Relaxed structures: MoO3

In MoO3, one Mo atom in 8 (site 1 of 2) was replaced by Lu or Ir. All runs used one cell of 32 atoms, in which the atoms and the lattice relaxed.

Lu substituting for Mo (site 1 of 2) in MoO3 (P21/c), 1 in 8, spin-polarized, relaxed in r2SCAN:
32
Lattice="7.8404 0.0019 -0.1772 -0.0003 7.5138 -0.0372 -0.0301 -0.0382 7.7411" pbc="T T T"
O 1.66 0.291 0.08
O 2.399 3.223 0.37
O 3.873 7.267 1.523
O 7.805 3.478 1.553
Mo 5.578 3.607 1.563
O 1.64 5.623 1.625
O 6.103 5.615 1.584
Mo 2.169 -0.006 1.694
O 5.578 1.865 1.901
O 3.876 4.031 1.883
Mo 6.102 7.36 1.945
O 7.789 0.217 1.986
Mo 1.614 3.869 2.075
O 2.206 1.873 2.201
O 6.22 3.908 3.595
O 5.696 7.341 3.64
O 2.033 7.306 3.686
O 1.747 3.942 3.811
Mo 6.142 3.645 5.327
O 7.743 7.261 5.336
O 6.078 1.869 5.418
Mo 1.641 7.483 5.438
O 4.182 3.71 5.529
O 1.833 1.723 5.703
O 5.597 5.593 5.722
O 3.969 0.236 5.772
Mo 5.64 7.393 5.833
Lu 2.061 3.823 5.98
O 7.743 4.022 5.955
O 2.26 5.935 6.138
O 5.989 0.108 7.575
O 5.674 3.547 7.593

Lu substituting for Mo (site 1 of 2) in MoO3 (P21/c), 1 in 8, spin-polarized, relaxed in r2SCAN+rVV10:
32
Lattice="7.7079 0.0317 -0.2025 0.0264 7.3616 -0.1248 -0.0589 -0.1287 7.5527" pbc="T T T"
O 1.481 0.393 0.078
O 2.501 3.009 0.363
O 3.835 7.066 1.201
O 6.117 5.49 1.323
O 7.681 3.279 1.367
O 1.559 5.461 1.374
Mo 5.474 3.547 1.47
Mo 2.151 7.312 1.49
Mo 6.034 7.214 1.782
O 5.416 1.827 1.912
O 3.81 4.056 1.862
Mo 1.576 3.741 1.989
O 7.672 0.27 2.074
O 2.284 1.817 2.25
O 6.236 3.936 3.426
O 5.48 7.068 3.437
O 2.141 6.999 3.486
O 1.587 3.961 3.712
O 7.61 6.905 5.002
O 6.085 1.78 5.127
O 4.08 3.477 5.138
Mo 6.069 3.563 5.138
Mo 1.614 7.242 5.202
O 1.605 1.657 5.444
O 5.357 5.436 5.577
Mo 5.533 7.233 5.58
O 3.866 0.363 5.717
Lu 2.04 3.695 5.86
O 7.601 3.996 5.888
O 2.327 5.784 6
O 5.456 3.297 7.308
O 5.996 0.145 7.377

Lu substituting for Mo (site 1 of 2) in MoO3 (P21/c), 1 in 8, spin-polarized, relaxed in HSE06 (doubtful):
32
Lattice="7.9436 -0.0088 -0.1566 -0.0095 7.5382 0.0161 -0.0054 0.0176 7.9511" pbc="T T T"
O 5.891 3.733 -0.035
O 1.866 0.295 0.2
O 2.17 3.272 0.36
Mo 5.632 3.636 1.632
O 6.031 5.649 1.838
O 1.813 5.651 1.799
Mo 2.221 7.507 1.827
O 7.88 0.095 1.875
O 5.769 1.879 1.86
O 0.01 3.661 1.941
O 3.917 3.895 1.852
O 3.925 7.395 1.858
Mo 6.187 7.403 2.083
Mo 1.676 3.898 2.198
O 2.119 1.899 2.253
O 6.169 3.8 3.757
O 1.88 7.437 3.846
O 5.969 7.506 3.779
O 1.909 3.897 3.912
Mo 6.198 3.671 5.479
Mo 1.649 0.052 5.586
O 6.011 1.937 5.722
O 7.859 7.542 5.67
O 4.104 0.105 5.762
O 5.853 5.64 5.82
O 2.08 1.723 5.919
O 4.263 3.832 5.891
O 7.857 3.91 5.976
Lu 2.067 3.877 6.111
Mo 5.742 7.418 6.062
O 2.161 6.027 6.283
O 5.922 0.021 7.761

Ir substituting for Mo (site 1 of 2) in MoO3 (P21/c), 1 in 8, spin-polarized, relaxed in r2SCAN:
32
Lattice="7.3199 -0.009 0.0305 -0.0093 7.4189 -0.0157 0.18 -0.0159 7.6747" pbc="T T T"
O 5.824 0.247 0.073
Mo 2.014 0.154 1.614
O 2.139 1.915 1.565
O 3.673 4.005 1.571
O 3.724 7.114 1.598
Mo 5.378 3.474 1.661
O 5.896 5.503 1.722
O 5.178 1.8 2.177
O 7.36 3.398 2.238
Mo 1.756 3.855 2.213
O 1.616 5.605 2.248
Mo 5.689 7.182 2.227
O 0.078 0.3 2.293
O 2.262 0.351 3.813
O 5.264 3.934 3.822
O 2.204 3.501 3.877
O 5.265 7.029 3.892
O 5.88 1.783 5.407
O 0.13 7.117 5.4
Mo 1.859 0.156 5.485
Mo 5.615 3.532 5.471
O 7.428 4.009 5.492
O 2.311 5.606 5.518
Ir 1.97 3.834 5.894
O 1.639 1.877 5.989
O 3.798 0.291 6.119
O 3.824 3.42 6.074
Mo 5.518 7.268 6.112
O 5.39 5.518 6.154
O 5.964 3.295 7.67
O 1.686 4.044 7.654
O 1.698 7.174 7.662

Ir substituting for Mo (site 1 of 2) in MoO3 (P21/c), 1 in 8, spin-polarized, relaxed in PBEsol:
32
Lattice="7.4578 -0.0049 -0.0407 -0.0051 7.4568 -0.0123 0.1089 -0.0126 7.6176" pbc="T T T"
O 5.875 0.218 0.025
O 1.647 3.787 -0.009
Mo 5.434 3.544 1.649
O 3.725 4.024 1.633
O 3.798 7.179 1.573
Mo 2.093 0.144 1.654
O 5.958 5.558 1.701
O 2.201 1.919 1.816
O 1.603 5.641 1.943
O 5.298 1.829 2.064
O 7.459 3.445 2.072
Mo 1.721 3.87 2.069
Mo 5.825 7.272 2.127
O 0.07 0.293 2.234
O 5.447 3.933 3.738
O 2.201 0.045 3.756
O 2.091 3.755 3.825
O 5.399 7.185 3.816
O 5.874 1.822 5.42
Mo 5.736 3.6 5.437
O 7.511 7.218 5.398
Mo 1.821 0.02 5.473
O 0.086 3.946 5.523
O 1.724 1.873 5.689
O 2.171 5.622 5.7
Ir 1.986 3.752 5.8
O 3.824 3.497 5.857
O 3.805 0.228 5.983
O 5.469 5.557 5.968
Mo 5.542 7.337 5.971
O 1.72 0.012 7.592
O 5.877 3.446 7.551

Ir substituting for Mo (site 1 of 2) in MoO3 (P21/c), 1 in 8, spin-polarized, relaxed in r2SCAN+rVV10:
32
Lattice="7.2595 -0.0085 0.069 -0.0089 7.3232 -0.0168 0.2193 -0.017 7.5502" pbc="T T T"
O 1.438 4.063 0.011
O 5.829 0.31 0.105
O 2.152 1.894 1.468
O 3.652 4.007 1.499
O 3.715 6.978 1.534
Mo 2.015 0.133 1.588
Mo 5.334 3.442 1.654
O 5.921 5.437 1.679
O 5.083 1.782 2.21
Mo 1.743 3.788 2.186
Mo 5.663 7.103 2.222
O 0.093 0.349 2.312
O 7.296 3.312 2.3
O 1.592 5.539 2.296
O 2.317 0.401 3.748
O 2.263 3.383 3.823
O 5.184 3.955 3.786
O 5.189 6.889 3.87
O 5.886 1.757 5.275
O 0.153 6.968 5.252
Mo 1.865 0.134 5.401
Mo 5.61 3.503 5.407
O 7.408 4.002 5.389
O 2.39 5.531 5.4
Ir 1.996 3.771 5.816
O 1.589 1.842 5.954
Mo 5.497 7.19 6.046
O 3.791 0.34 6.092
O 3.819 3.32 6.06
O 5.345 5.439 6.155
O 1.674 7.001 7.541
O 6.017 3.201 7.557

Ir substituting for Mo (site 1 of 2) in MoO3 (P21/c), 1 in 8, spin-polarized, relaxed in HSE06 (doubtful):
32
Lattice="7.3345 -0.0087 -0.0473 -0.0087 7.6203 -0.0093 0.0978 -0.0093 7.8759" pbc="T T T"
O 1.664 -0.001 -0.001
O 5.686 0.017 -0.001
O 5.668 3.559 -0.013
Mo 1.948 0.243 1.66
Mo 5.417 3.52 1.664
O 3.652 3.93 1.731
O 2.001 1.967 1.795
O 3.686 7.469 1.767
O 5.681 5.632 1.881
O 5.365 1.828 2.011
O 0.051 3.66 2.123
O 1.717 5.756 2.115
O 0.041 0.127 2.188
Mo 5.619 7.328 2.229
Mo 1.782 4.043 2.269
O 2.074 0.245 3.93
O 5.363 3.79 3.86
O 5.369 7.377 3.911
O 2.043 3.814 3.967
Mo 1.839 0.258 5.62
Mo 5.565 3.553 5.552
O 5.731 1.815 5.689
O 7.341 3.986 5.684
O 0.096 7.473 5.724
O 2.066 5.76 5.779
O 1.752 1.979 5.974
Ir 1.905 3.981 6.014
O 5.445 5.694 6.035
O 3.729 0.132 6.099
O 3.808 3.681 6.058
Mo 5.495 7.404 6.196
O 1.755 4.009 7.778
